Relaxed structures: LaHfRh2

In LaHfRh2, every Rh atom was replaced by Cu or Ir. Each began in the structure of LaHfRh2, and the atoms and the lattice relaxed within its symmetry.

LaHfRh2 (P4/mmm), relaxed in LDA (VASP):
{"group": "P4/mmm", "cell": {"a": 3.219, "c": 7.231}, "sites": [["Hf", "1b", 0, 0, 0.5], ["La", "1a", 0, 0, 0], ["Rh", "2h", 0.5, 0.5, 0.2958]]}

LaHfRh2 (P4/mmm), relaxed in SG4 (VASP):
{"group": "P4/mmm", "cell": {"a": 3.245, "c": 7.285}, "sites": [["Hf", "1b", 0, 0, 0.5], ["La", "1a", 0, 0, 0], ["Rh", "2h", 0.5, 0.5, 0.2947]]}

LaHfRh2 (P4/mmm), relaxed in HSE06 (our DFT code):
{"group": "P4/mmm", "cell": {"a": 3.28, "c": 7.346}, "sites": [["Hf", "1b", 0, 0, 0.5], ["La", "1a", 0, 0, 0], ["Rh", "2h", 0.5, 0.5, 0.2968]]}

LaHfRh2 (P4/mmm), relaxed in HISS (our DFT code):
{"group": "P4/mmm", "cell": {"a": 3.269, "c": 7.378}, "sites": [["Hf", "1b", 0, 0, 0.5], ["La", "1a", 0, 0, 0], ["Rh", "2h", 0.5, 0.5, 0.2975]]}

LaHfRh2 (P4/mmm), relaxed in vdW-DF-cx (SIESTA):
{"group": "P4/mmm", "cell": {"a": 3.267, "c": 7.274}, "sites": [["Hf", "1b", 0, 0, 0.5], ["La", "1a", 0, 0, 0], ["Rh", "2h", 0.5, 0.5, 0.2941]]}

LaHfCu2 (P4/mmm), unstable to distortion according to a learned potential, relaxed in PBEsol (our DFT code):
{"group": "P4/mmm", "cell": {"a": 3.306, "c": 7.098}, "sites": [["Cu", "2h", 0.5, 0.5, 0.3083], ["Hf", "1b", 0, 0, 0.5], ["La", "1a", 0, 0, 0]]}

LaHfCu2 (P4/mmm), unstable to distortion according to a learned potential, relaxed in HSE06 (our DFT code):
{"group": "P4/mmm", "cell": {"a": 3.375, "c": 7.2}, "sites": [["Cu", "2h", 0.5, 0.5, 0.3101], ["Hf", "1b", 0, 0, 0.5], ["La", "1a", 0, 0, 0]]}

LaHfCu2 (P4/mmm), unstable to distortion according to a learned potential, relaxed in HISS (our DFT code):
{"group": "P4/mmm", "cell": {"a": 3.375, "c": 7.205}, "sites": [["Cu", "2h", 0.5, 0.5, 0.3103], ["Hf", "1b", 0, 0, 0.5], ["La", "1a", 0, 0, 0]]}

LaHfIr2 (P4/mmm), relaxed in PBEsol (our DFT code):
{"group": "P4/mmm", "cell": {"a": 3.22, "c": 7.461}, "sites": [["Hf", "1b", 0, 0, 0.5], ["Ir", "2h", 0.5, 0.5, 0.2923], ["La", "1a", 0, 0, 0]]}

LaHfIr2 (P4/mmm), relaxed in LDA (VASP):
{"group": "P4/mmm", "cell": {"a": 3.197, "c": 7.418}, "sites": [["Hf", "1b", 0, 0, 0.5], ["Ir", "2h", 0.5, 0.5, 0.2927], ["La", "1a", 0, 0, 0]]}

LaHfIr2 (P4/mmm), relaxed in SG4 (VASP):
{"group": "P4/mmm", "cell": {"a": 3.211, "c": 7.463}, "sites": [["Hf", "1b", 0, 0, 0.5], ["Ir", "2h", 0.5, 0.5, 0.292], ["La", "1a", 0, 0, 0]]}

LaHfIr2 (P4/mmm), relaxed in HSE06 (our DFT code):
{"group": "P4/mmm", "cell": {"a": 3.237, "c": 7.547}, "sites": [["Hf", "1b", 0, 0, 0.5], ["Ir", "2h", 0.5, 0.5, 0.2935], ["La", "1a", 0, 0, 0]]}

LaHfIr2 (P4/mmm), relaxed in HISS (our DFT code):
{"group": "P4/mmm", "cell": {"a": 3.225, "c": 7.572}, "sites": [["Hf", "1b", 0, 0, 0.5], ["Ir", "2h", 0.5, 0.5, 0.2943], ["La", "1a", 0, 0, 0]]}

LaHfIr2 (P4/mmm), relaxed in vdW-DF-cx (SIESTA):
{"group": "P4/mmm", "cell": {"a": 3.23, "c": 7.445}, "sites": [["Hf", "1b", 0, 0, 0.5], ["Ir", "2h", 0.5, 0.5, 0.2925], ["La", "1a", 0, 0, 0]]}

LaHfCu2 (P4/mmm), held on the lattice of LaHfRh2, relaxed in r2SCAN (our DFT code):
{"group": "P4/mmm", "cell": {"a": 3.279, "c": 7.37}, "sites": [["Cu", "2h", 0.5, 0.5, 0.3088], ["Hf", "1b", 0, 0, 0.5], ["La", "1a", 0, 0, 0]]}

LaHfCu2 (P4/mmm), held on the lattice of LaHfRh2, relaxed in PBEsol (our DFT code):
{"group": "P4/mmm", "cell": {"a": 3.252, "c": 7.281}, "sites": [["Cu", "2h", 0.5, 0.5, 0.3056], ["Hf", "1b", 0, 0, 0.5], ["La", "1a", 0, 0, 0]]}

LaHfCu2 (P4/mmm), held on the lattice of LaHfRh2, relaxed in HSE06 (our DFT code):
{"group": "P4/mmm", "cell": {"a": 3.279, "c": 7.347}, "sites": [["Cu", "2h", 0.5, 0.5, 0.3056], ["Hf", "1b", 0, 0, 0.5], ["La", "1a", 0, 0, 0]]}

LaHfCu2 (P4/mmm), held on the lattice of LaHfRh2, relaxed in HISS (our DFT code):
{"group": "P4/mmm", "cell": {"a": 3.269, "c": 7.377}, "sites": [["Cu", "2h", 0.5, 0.5, 0.3056], ["Hf", "1b", 0, 0, 0.5], ["La", "1a", 0, 0, 0]]}
